Computed properties of LiTiPb2O6 (R3)

The starting structure is a calculated one from the Alexandria database (agm004947507).

How was it computed?
The geometry is from r2SCAN (VASP, 520 eV cutoff) under symmetry constraints. Single-point runs followed with the hybrid HSE06 (VASP). Values from PBEsol (VASP) follow a separate relaxation.

Computing times, on virtual CPUs of a shared Intel Xeon server
Method | k-points | One run
r2SCAN (VASP) | 7×7×7 | 3.2 min on 4 CPUs
PBEsol (VASP) | 7×7×7 | 4.4 min on 1 CPU
LAK (VASP) | 7×7×7 | 7 min on 2 CPUs
TASK (VASP) | 7×7×7 | 20 min on 2 CPUs
HSE06 (VASP) | 6×6×6 | 25 min on 16 CPUs
One run is the wall time to compute the 10-atom cell from scratch, at fixed geometry with those k-points, plus any analysis of its bands, orbitals and charges, which differs between methods. HSE06 (VASP) takes its exact exchange from every second k-point along each axis.

A machine-learned potential finds that this structure, once disturbed, distorts and gains at least 11 meV per atom. HSE06 tends to make a metal's bands too wide and its moments too large, so a GGA is often nearer to measurement. The density of states is a broadened average over interpolated bands, and can be 20% or more from the value at the Fermi level itself. The k-mesh alone can make changes of about 3% in the density of states, so its trend here is hardly resolved.

What does the calculation predict?
Property | Method and value
Formation energy (eV/atom) | r2SCAN gives −1.878, PBEsol gives −1.763
Volume per atom (Å³) | r2SCAN gives 12.60, PBEsol gives 12.54
Density of states at E_F (states/eV per atom) | r2SCAN gives 0.27, HSE06 gives 0.18, PBEsol gives 0.28
Highest phonon at Γ (cm⁻¹) | PBEsol gives 630

It has no band gap in r2SCAN, and the states at the Fermi level are mainly O p and Pb s. It has none in HSE06 either.

What is known of its stability?
At 0 K, PBEsol finds no imaginary vibration at the zone centre.

Where are the atoms?
data_LiTiPb2O6
_symmetry_space_group_name_H-M 'R3'
_symmetry_Int_Tables_number 146
_cell_length_a 5.451
_cell_length_b 5.451
_cell_length_c 14.692
_cell_angle_alpha 90
_cell_angle_beta 90
_cell_angle_gamma 120
loop_
_atom_site_label
_atom_site_fract_x
_atom_site_fract_y
_atom_site_fract_z
Li1 0 0 0.0172
O1 0.0385 0.6535 0.2977
O2 0.0642 0.3351 0.1419
Ti1 0 0 0.5356
Pb1 0 0 0.2459
Pb2 0 0 0.7503